Computed properties of Ti4IrCu (P4/mmm)

The starting structure is a calculated one from the Open Quantum Materials Database.

The geometry is from r2SCAN (our DFT code, 500 eV cutoff) under symmetry constraints. Single-point runs followed with the hybrid HSE06 (our DFT code). Values from PBEsol (our DFT code) and the machine-learned potential MACE-MPA-0 follow a separate relaxation.

Computing times, on virtual CPUs of a shared AMD EPYC server
Method | k-points | One run
r2SCAN (our DFT code) | 12×12×4 | 46 s on 1 CPU
r2SCAN (VASP) | 12×12×4 | not given
PBEsol (our DFT code) | 12×12×4 | 28 s on 1 CPU
r2SCAN+SOC (our DFT code) | 12×12×4 | 1.7 min on 1 CPU
TM (VASP) | 12×12×4 | not given
HSE06 (our DFT code) | 11×11×4 | 1.7 min on 6 CPUs
HISS (our DFT code) | 11×11×4 | 69 s on 6 CPUs
MACE-MPA-0 | n/a | under 1 s on 1 CPU
One run is the wall time to compute the 6-atom cell from scratch, at fixed geometry with those k-points, plus any analysis of its bands, orbitals and charges, which differs between methods.

HSE06 tends to make a metal's bands too wide and its moments too large, so a GGA is often nearer to measurement. The density of states is a broadened average over interpolated bands, and can be 20% or more from the value at the Fermi level itself.

data_Ti4IrCu
_symmetry_space_group_name_H-M 'P4/mmm'
_symmetry_Int_Tables_number 123
_cell_length_a 3.013
_cell_length_b 3.013
_cell_length_c 10.14
_cell_angle_alpha 90
_cell_angle_beta 90
_cell_angle_gamma 90
loop_
_atom_site_label
_atom_site_fract_x
_atom_site_fract_y
_atom_site_fract_z
Ti1 0 0 0.3373
Ti2 0.5 0.5 0.1596
Cu1 0.5 0.5 0.5
Ir1 0 0 0

At 0 K, MACE-MPA-0 finds no imaginary vibration in a supercell of 24 atoms.

Property | Method and value
Formation energy (eV/atom) | r2SCAN gives −0.438, PBEsol gives −0.401, MACE-MPA-0 gives −0.399
Volume per atom (Å³) | r2SCAN gives 15.34, PBEsol gives 14.99, MACE-MPA-0 gives 15.45
Bulk modulus (GPa) | MACE-MPA-0 gives 158
Density of states within 0.4 eV of E_F (states/eV per atom) | r2SCAN gives 0.62, HSE06 gives 0.41, PBEsol gives 0.70

It has no band gap in r2SCAN, and the states at the Fermi level are mainly Ti d. It has none in HSE06 or HISS either.